Crystal record: RuMnO4 (C2/m)

The starting structure is that of MnMoO4 (C2/m), with Mo replaced by Ru.

VASP relaxed the atoms and the lattice in PBE+U, with PBE PAW potentials (O, Mn_pv, Ru_pv), a 520 eV cutoff, Gaussian smearing of 0.05 eV, U = 3.9 eV on Mn d and 3×3×3 k-points along the computed cell's own vectors. r2SCAN was run once at that geometry, with no U, from the same starting spins. The spins are collinear and spin–orbit coupling is left out, so no moment has an orbital part. An atom's moment is the part within a sphere round it, so the atoms' moments needn't add up to the cell's. In a test, such moments on V to Ni lay typically 0.2 to 0.4 μB from measured ordered moments. In a test, a search of spin orders like the one below ended with antiparallel spins for three in four known antiferromagnets, and with parallel ones for seven in eight ferromagnets.

Computing times, on virtual CPUs of a shared server
Method | k-points | Work | Runs | Total CPU time
PBE+U (VASP) | 3×3×3 | 1 cell of 24 atoms, relaxed | 9 | 3.3 h
r2SCAN (VASP) | 3×3×3 | 1 cell of 24 atoms, fixed geometry | 1 | 37 min
A total includes any relaxation, mostly from another method's geometry, and further runs for band edges, spin states, other properties or references, whose cells and meshes can differ.

In a metal, r2SCAN tends to overstate moments. The PBE+U formation energy is against the pure elements, each relaxed by the same method but with no U on Mn. It includes the fitted corrections of Wang et al. (2021) that the Materials Project uses: −0.687 eV for each O and −1.668 eV for each Mn. In a test on known compounds, such values lay typically 0.05 eV per atom from measured enthalpies, and over 0.18 in one case of ten. It doesn't show whether the crystal is stable against other compounds.

The crystal is monoclinic, C2/m (No. 12), with a = 10.417 Å, b = 9.582 Å, c = 7.134 Å, β = 104.5°. These and the sites are of the conventional cell, and the computed one has 24 atoms.

Element | Site | Position | Spin moment in PBE+U (μB) | Spin moment in r2SCAN (μB)
O | 8j | 0.3627, 0.1566, 0.4804 | −0.20 | −0.20
O | 8j | 0.4511, 0.3463, 0.1897 | −0.11 | −0.09
O | 4i | 0.1423, 0, 0.5395 | −0.06 | −0.04
O | 4i | 0.1985, 0, 0.1551 | −0.16 | −0.16
O | 8j | 0.1398, 0.3528, 0.1114 | −0.19 | −0.18
Mn | 4h | 0, 0.1819, 1/2 | 4.50 | 4.35
Mn | 4i | 0.7915, 0, 0.1336 | 4.46 | 4.30
Ru | 4g | 0, 0.2516, 0 | −0.86 | −0.82
Ru | 4i | 0.2766, 0, 0.4058 | −0.86 | −0.81

Property | Method and value
Net spin moment of the 24-atom cell | PBE+U gives 12.02 μB, r2SCAN gives 12.00 μB
Formation energy | PBE+U gives −1.550 eV/atom
Volume | PBE+U gives 14.36 Å³ per atom

In PBE+U the state given has antiparallel spins that don't cancel, and no gap or one of under 0.1 eV. Its spins started with sizes of 5 μB on Mn and 2 μB on Ru. The crystal was first relaxed from a start with parallel spins, and two other patterns of signs were then tried at that geometry. The lower lay 116 meV per atom of Mn or Ru below the first state, so it was relaxed in its turn and is the one given. The first had parallel spins, with a net moment of 27.71 μB for this cell. An order that wasn't tried may lie lower. The relaxation kept the symmetry of the atoms and their starting spins. Any distortions of under 0.02 Å were then averaged out.